Relaxed structures: TaGa3

In TaGa3, every Ga atom was replaced by Al, Ni or Pd. Each began in the structure of TaGa3, and the atoms and the lattice relaxed within its symmetry.

TaGa3 (I4/mmm), relaxed in TPSS (VASP):
{"group": "I4/mmm", "cell": {"a": 3.794, "c": 8.657}, "sites": [["Ga", "2b", 0, 0, 0.5], ["Ga", "4d", 0, 0.5, 0.25], ["Ta", "2a", 0, 0, 0]]}

TaNi3 (I4/mmm), relaxed in TPSS (VASP):
{"group": "I4/mmm", "cell": {"a": 3.602, "c": 7.433}, "sites": [["Ni", "2b", 0, 0, 0.5], ["Ni", "4d", 0, 0.5, 0.25], ["Ta", "2a", 0, 0, 0]]}

TaPd3 (I4/mmm), relaxed in TPSS (VASP):
{"group": "I4/mmm", "cell": {"a": 3.901, "c": 8.008}, "sites": [["Pd", "2b", 0, 0, 0.5], ["Pd", "4d", 0, 0.5, 0.25], ["Ta", "2a", 0, 0, 0]]}

TaAl3 (I4/mmm), held on the lattice of TaGa3, relaxed in PBEsol (VASP):
{"group": "I4/mmm", "cell": {"a": 3.777, "c": 8.631}, "sites": [["Al", "2b", 0, 0, 0.5], ["Al", "4d", 0, 0.5, 0.25], ["Ta", "2a", 0, 0, 0]]}

TaAl3 (I4/mmm), held on the lattice of TaGa3, relaxed in TPSS (VASP):
{"group": "I4/mmm", "cell": {"a": 3.794, "c": 8.656}, "sites": [["Al", "2b", 0, 0, 0.5], ["Al", "4d", 0, 0.5, 0.25], ["Ta", "2a", 0, 0, 0]]}
